Relaxed structures: In5Ga2Sn4

In In5Ga2Sn4, one Sn atom in 12 (8-fold site) was replaced by Ge or Pb. All runs used one cell of 33 atoms, in which the atoms and the lattice relaxed.

In5Ga2Sn4 (C2/m), relaxed in r2SCAN:
{"group": "C2/m", "cell": {"a": 20.588, "b": 3.216, "c": 8.813, "beta": 104.03}, "sites": [["Ga", "4i", 0.0874, 0, 0.4579], ["In", "2a", 0, 0, 0], ["In", "4i", 0.127, 0.5, 0.207], ["In", "4i", 0.1825, 0.5, 0.9153], ["Sn", "4i", 0.037, 0.5, 0.6945], ["Sn", "4i", 0.2236, 0, 0.6346]]}

In5Ga2Sn4 (C2/m), relaxed in HSE06:
{"group": "C2/m", "cell": {"a": 20.774, "b": 3.219, "c": 8.816, "beta": 104.73}, "sites": [["Ga", "4i", 0.0861, 0, 0.4598], ["In", "2a", 0, 0, 0], ["In", "4i", 0.1279, 0.5, 0.2096], ["In", "4i", 0.1824, 0.5, 0.9164], ["Sn", "4i", 0.0372, 0.5, 0.6978], ["Sn", "4i", 0.2234, 0, 0.634]]}

Ge substituting for Sn (8-fold site) in In5Ga2Sn4 (C2/m), 1 in 12, relaxed in r2SCAN:
33
Lattice="2.2233 0 -8.5473 0 -9.7739 0 -10.0017 4.8869 -0.3711" pbc="T T T"
In 2.168 0 -8.504
In -1.75 -4.887 -7.888
In -1.584 -1.659 -7.856
In -1.584 1.659 -7.856
In -5.737 -3.213 -7.115
In -5.573 0 -7.144
In -5.737 3.213 -7.115
Sn 0.756 -4.887 -6.121
Sn 0.911 -8.081 -5.84
Sn 0.911 -1.693 -5.84
Sn -3.159 -6.477 -5.494
Sn -3.159 -3.297 -5.494
Sn -2.99 0 -5.494
Ga -7.018 -1.434 -4.959
Ga -7.018 1.434 -4.959
Ga -6.909 -4.887 -4.876
Ga -0.748 -6.342 -3.978
Ga -0.748 -3.431 -3.978
Ga -0.687 0 -3.924
Ge -4.736 -4.887 -3.434
Sn -4.711 -1.704 -3.35
Sn -4.711 1.704 -3.35
Sn -8.64 -3.19 -3.03
Sn -8.64 3.19 -3.03
Sn -8.542 0 -2.824
In -2.057 -8.124 -1.851
In -2.331 -4.887 -1.908
In -2.057 -1.65 -1.851
In -6.145 -6.466 -1.092
In -6.145 -3.308 -1.092
In -6.003 0 -1.016
In -0.04 -6.503 -0.03
In -0.04 -3.271 -0.03

Ge substituting for Sn (8-fold site) in In5Ga2Sn4 (C2/m), 1 in 12, relaxed in PBEsol:
33
Lattice="2.2776 0 -8.372 0 -9.5963 0 -10.1068 4.7982 -0.3273" pbc="T T T"
In -1.604 -4.798 -7.755
In -1.608 -1.61 -7.727
In -1.608 1.61 -7.727
In -5.739 -3.181 -6.928
In -5.723 0 -6.912
In -5.739 3.181 -6.928
Sn 0.888 -8.011 -5.857
Sn 0.806 -4.798 -5.88
Sn 0.888 -1.585 -5.857
Sn -3.134 -6.359 -5.373
Sn -3.134 -3.237 -5.373
Sn -3.08 0 -5.408
Ga -7.121 -1.564 -4.826
Ga -7.121 1.564 -4.826
Ga -6.941 -4.798 -4.719
Ga -0.7 -6.431 -3.896
Ga -0.7 -3.166 -3.896
Ga -0.687 0 -3.881
Ge -4.737 -4.798 -3.264
Sn -4.789 -1.669 -3.244
Sn -4.789 1.669 -3.244
Sn -8.629 -3.2 -2.831
Sn -8.679 0 -2.816
Sn -8.629 3.2 -2.831
In -2.235 -4.798 -1.942
In -2.122 -8.013 -1.814
In -2.122 -1.583 -1.814
In -6.164 -6.352 -0.956
In -6.164 -3.244 -0.956
In -6.199 0 -0.926
In -0.064 -6.383 -0.032
In -0.064 -3.213 -0.032
In 0.005 0 -0.021

Ge substituting for Sn (8-fold site) in In5Ga2Sn4 (C2/m), 1 in 12, relaxed in HSE06:
33
Lattice="2.2245 0 -8.544 0 -9.816 0 -10.0355 4.908 -0.3784" pbc="T T T"
In 2.203 0 -8.542
In -1.711 -4.908 -7.864
In -1.62 -1.661 -7.836
In -1.62 1.661 -7.836
In -5.717 -3.24 -7.124
In -5.641 0 -7.13
In -5.717 3.24 -7.124
Sn 0.785 -4.908 -6.047
Sn 0.913 -8.162 -5.894
Sn 0.913 -1.654 -5.894
Sn -3.158 -6.502 -5.465
Sn -3.158 -3.314 -5.465
Sn -3.049 0 -5.468
Ga -7.074 -1.521 -4.964
Ga -7.074 1.521 -4.964
Ga -6.925 -4.908 -4.849
Ga -0.727 -6.481 -3.986
Ga -0.727 -3.335 -3.986
Ga -0.684 0 -3.957
Ge -4.711 -4.908 -3.443
Sn -4.759 -1.703 -3.374
Sn -4.759 1.703 -3.374
Sn -8.651 -3.241 -2.989
Sn -8.651 3.241 -2.989
Sn -8.625 0 -2.887
In -2.12 -8.186 -1.86
In -2.305 -4.908 -1.938
In -2.12 -1.63 -1.86
In -6.119 -6.492 -1.093
In -6.119 -3.324 -1.093
In -6.074 0 -1.024
In -0.068 -6.536 -0.031
In -0.068 -3.28 -0.031

Pb substituting for Sn (8-fold site) in In5Ga2Sn4 (C2/m), 1 in 12, relaxed in r2SCAN:
33
Lattice="2.4332 0 -8.504 0 -9.6139 0 -10.3767 4.8069 -0.2257" pbc="T T T"
In -7.899 -1.617 -8.719
In -7.899 1.617 -8.719
In 2.409 0 -8.485
In -1.567 -4.807 -7.921
In -1.538 -1.584 -7.907
In -1.538 1.583 -7.907
In -5.793 -3.212 -6.875
In -5.809 0 -6.883
In -5.793 3.212 -6.875
Sn 0.881 -7.996 -5.918
Sn 0.936 -4.807 -5.938
Sn 0.881 -1.618 -5.918
Sn -3.031 -6.432 -5.569
Sn -3.031 -3.182 -5.569
Sn -3.097 0 -5.492
Ga -7.352 -4.807 -4.874
Ga -7.251 -1.618 -4.797
Ga -7.251 1.618 -4.797
Ga -0.7 -6.367 -3.916
Ga -0.7 -3.247 -3.916
Ga -0.694 0 -3.924
Pb -4.858 -4.807 -3.258
Sn -4.868 -1.546 -3.2
Sn -4.868 1.546 -3.2
Sn -8.874 -3.204 -2.81
Sn -8.848 0 -2.811
Sn -8.874 3.204 -2.81
In -2.133 -7.996 -1.845
In -2.133 -1.618 -1.845
In -2.063 -4.807 -1.737
In -6.422 -6.432 -0.827
In -6.422 -3.182 -0.827
In -6.409 0 -0.82

Pb substituting for Sn (8-fold site) in In5Ga2Sn4 (C2/m), 1 in 12, relaxed in PBEsol:
33
Lattice="2.4322 0 -8.3506 0 -9.5622 0 -10.3417 4.7811 -0.2128" pbc="T T T"
In -7.866 -1.605 -8.55
In -7.866 1.605 -8.55
In 2.42 0 -8.33
In -1.562 -4.781 -7.798
In -1.538 -1.582 -7.806
In -1.538 1.582 -7.806
In -5.766 -3.196 -6.709
In -5.779 0 -6.718
In -5.766 3.196 -6.709
Sn 0.858 -7.952 -5.877
Sn 0.907 -4.781 -5.889
Sn 0.858 -1.611 -5.877
Sn -3.008 -6.398 -5.435
Sn -3.008 -3.164 -5.435
Sn -3.053 0 -5.397
Ga -7.366 -4.781 -4.773
Ga -7.271 -1.606 -4.703
Ga -7.271 1.606 -4.703
Ga -0.644 0 -3.857
Ga -0.641 -6.339 -3.844
Ga -0.641 -3.223 -3.844
Pb -4.863 -4.781 -3.193
Sn -4.855 -1.549 -3.159
Sn -4.855 1.549 -3.159
Sn -8.822 -3.188 -2.695
Sn -8.792 0 -2.695
Sn -8.822 3.188 -2.695
In -2.118 -7.958 -1.835
In -2.118 -1.604 -1.835
In -2.067 -4.781 -1.742
In -6.398 -6.395 -0.772
In -6.398 -3.167 -0.772
In -6.382 0 -0.771

Pb substituting for Sn (8-fold site) in In5Ga2Sn4 (C2/m), 1 in 12, relaxed in HSE06:
33
Lattice="2.4723 0 -8.4803 0 -9.6436 0 -10.4546 4.8218 -0.1997" pbc="T T T"
In -7.93 -1.622 -8.668
In -7.93 1.622 -8.668
In 2.452 0 -8.457
In -1.565 -4.822 -7.901
In -1.531 -1.591 -7.9
In -1.531 1.591 -7.9
In -5.806 -3.223 -6.801
In -5.831 0 -6.811
In -5.806 3.223 -6.801
Sn 0.951 -4.822 -5.953
Sn 0.902 -8.017 -5.939
Sn 0.902 -1.626 -5.939
Sn -3.029 -6.455 -5.532
Sn -3.029 -3.188 -5.532
Sn -3.1 0 -5.467
Ga -7.43 -4.822 -4.82
Ga -7.331 -1.623 -4.746
Ga -7.331 1.623 -4.746
Ga -0.657 -6.387 -3.912
Ga -0.657 -3.257 -3.912
Ga -0.656 0 -3.934
Pb -4.886 -4.822 -3.245
Sn -4.904 -1.55 -3.181
Sn -4.904 1.55 -3.181
Sn -8.942 -3.215 -2.75
Sn -8.904 0 -2.751
Sn -8.942 3.215 -2.75
In -2.149 -8.022 -1.864
In -2.149 -1.621 -1.864
In -2.083 -4.822 -1.74
In -6.479 -6.448 -0.799
In -6.479 -3.196 -0.799
In -6.464 0 -0.78
